Relaxed structures: Mg4RhCu3

One point defect at a time was put into Mg4RhCu3: Cu vacancy (site 1 of 3); H interstitial. The perfect cell has 32 atoms. Its lattice was held, and the atoms relaxed.

A neutral Cu vacancy (site 1 of 3) in Mg4RhCu3 (P4/mmm), 32-atom cell, relaxed in r2SCAN:
{"group": "I4/mmm", "cell": {"a": 8.785, "c": 12.462}, "sites": [["Cu", "2a", 0, 0, 0], ["Cu", "4c", 0, 0.5, 0], ["Cu", "8f", 0.25, 0.25, 0.25], ["Cu", "8h", 0.2425, 0.2425, 0], ["Mg", "16n", 0, 0.2454, 0.3751], ["Mg", "16n", 0, 0.2525, 0.1274], ["Rh", "4d", 0, 0.5, 0.25], ["Rh", "4e", 0, 0, 0.2439]]}

A neutral Cu vacancy (site 1 of 3) in Mg4RhCu3 (P4/mmm), 32-atom cell, relaxed in PBEsol:
{"group": "I4/mmm", "cell": {"a": 8.762, "c": 12.423}, "sites": [["Cu", "2a", 0, 0, 0], ["Cu", "4c", 0, 0.5, 0], ["Cu", "8f", 0.25, 0.25, 0.25], ["Cu", "8h", 0.2426, 0.2426, 0], ["Mg", "16n", 0, 0.2448, 0.3755], ["Mg", "16n", 0, 0.2526, 0.1272], ["Rh", "4d", 0, 0.5, 0.25], ["Rh", "4e", 0, 0, 0.2434]]}

A neutral H interstitial in Mg4RhCu3 (P4/mmm), 32-atom cell, relaxed in r2SCAN:
{"group": "Fmm2", "cell": {"a": 12.423, "b": 12.462, "c": 12.423}, "sites": [["Cu", "4a", 0, 0, 0.2504], ["Cu", "4a", 0, 0, 0.74], ["Cu", "8b", 0.25, 0.25, 0.001], ["Cu", "8b", 0.25, 0.25, 0.2572], ["Cu", "8c", 0, 0.2495, 0.503], ["Cu", "8c", 0, 0.2496, 0.7551], ["Cu", "8d", 0.2499, 0, 0.0049], ["H", "4a", 0, 0, 0.8784], ["Mg", "16e", 0.1242, 0.1224, 0.379], ["Mg", "16e", 0.1255, 0.1232, 0.879], ["Mg", "16e", 0.1263, 0.126, 0.1299], ["Mg", "16e", 0.1264, 0.1255, 0.6281], ["Rh", "4a", 0, 0, 0.0124], ["Rh", "4a", 0, 0, 0.5057], ["Rh", "8d", 0.2497, 0, 0.2531]]}

A neutral H interstitial in Mg4RhCu3 (P4/mmm), 32-atom cell, relaxed in PBEsol:
{"group": "Fmm2", "cell": {"a": 12.392, "b": 12.423, "c": 12.392}, "sites": [["Cu", "4a", 0, 0, 0.2498], ["Cu", "4a", 0, 0, 0.7391], ["Cu", "8b", 0.25, 0.25, 0], ["Cu", "8b", 0.25, 0.25, 0.2581], ["Cu", "8c", 0, 0.2494, 0.7555], ["Cu", "8c", 0, 0.2496, 0.5027], ["Cu", "8d", 0.2498, 0, 0.0053], ["H", "4a", 0, 0, 0.8783], ["Mg", "16e", 0.124, 0.1221, 0.379], ["Mg", "16e", 0.1254, 0.123, 0.879], ["Mg", "16e", 0.1264, 0.1265, 0.13], ["Mg", "16e", 0.1267, 0.126, 0.6281], ["Rh", "4a", 0, 0, 0.0131], ["Rh", "4a", 0, 0, 0.5065], ["Rh", "8d", 0.2496, 0, 0.2529]]}
